Relaxed structures: Ti3N2O3

One point defect at a time was put into Ti3N2O3: O vacancy (3-fold site); Li interstitial. The perfect cell has 48 atoms. Its lattice was held, and the atoms relaxed.

A neutral O vacancy (3-fold site) in Ti3N2O3 (Cmcm), 48-atom cell, relaxed in PBEsol (Quantum ESPRESSO):
47
Lattice="5.7127 4.8502 0 -5.7127 4.8502 0 0 0 9.7843" pbc="T T T"
Ti 1.904 3.2 0.488
Ti -1.916 3.385 0.53
Ti 0.011 8.235 0.53
N 1.904 7.56 0.743
N -0.026 2.954 0.753
N -1.878 7.804 0.753
O 0.014 0.384 1.165
O -1.918 5.234 1.165
O 1.904 2.422 2.437
Ti -0.01 1.928 2.46
O -1.897 2.427 2.48
Ti -1.894 6.779 2.46
O -0.007 7.277 2.48
Ti 1.904 6.908 2.623
O 1.904 5.318 3.625
O -0.01 0.459 3.739
O -1.894 5.309 3.739
N 0.019 3.02 4.127
N -1.923 7.87 4.127
N 1.904 7.941 4.163
Ti -1.853 3.482 4.395
Ti 1.904 3.473 4.367
Ti -0.052 8.333 4.395
Ti -0.009 1.425 5.41
Ti -1.895 6.275 5.41
Ti 1.904 6.304 5.414
N -1.904 1.882 5.638
N 0 6.733 5.638
N 1.904 1.894 5.658
O -1.846 4.449 6.062
O 1.904 4.465 6.078
O -0.059 9.299 6.062
O 0.023 2.469 7.329
Ti -1.838 2.937 7.323
Ti 1.904 2.937 7.266
O -1.927 7.32 7.329
O 1.904 7.322 7.293
Ti -0.066 7.787 7.323
O -1.963 4.379 8.638
O 0.059 9.229 8.638
O 1.904 4.495 8.927
N -1.875 1.826 8.971
N 1.904 1.837 9.013
Ti 1.904 6.351 8.985
N -0.03 6.677 8.971
Ti -0.031 1.341 9.271
Ti -1.873 6.191 9.271

A neutral Li interstitial in Ti3N2O3 (Cmcm), 48-atom cell, relaxed in PBEsol (Quantum ESPRESSO):
{"group": "Amm2", "cell": {"a": 9.784, "b": 11.425, "c": 9.7}, "sites": [["Li", "2a", 0, 0, 0.8331], ["N", "4c", 0.1697, 0, 0.643], ["N", "4c", 0.3272, 0, 0.0257], ["N", "8f", 0.1727, 0.1669, 0.1425], ["N", "8f", 0.3263, 0.1669, 0.5249], ["O", "2a", 0, 0, 0.0782], ["O", "2b", 0.5, 0, 0.5836], ["O", "4c", 0.1318, 0, 0.3771], ["O", "4c", 0.3686, 0, 0.2889], ["O", "4d", 0, 0.1661, 0.58], ["O", "4e", 0.5, 0.1663, 0.0802], ["O", "8f", 0.1294, 0.1532, 0.8779], ["O", "8f", 0.3686, 0.1698, 0.7882], ["Ti", "2a", 0, 0, 0.5287], ["Ti", "2b", 0.5, 0, 0.1343], ["Ti", "4c", 0.1979, 0, 0.1888], ["Ti", "4c", 0.3023, 0, 0.4778], ["Ti", "4d", 0, 0.1694, 0.0378], ["Ti", "4e", 0.5, 0.167, 0.6322], ["Ti", "8f", 0.1999, 0.1675, 0.6875], ["Ti", "8f", 0.3031, 0.165, 0.977]]}
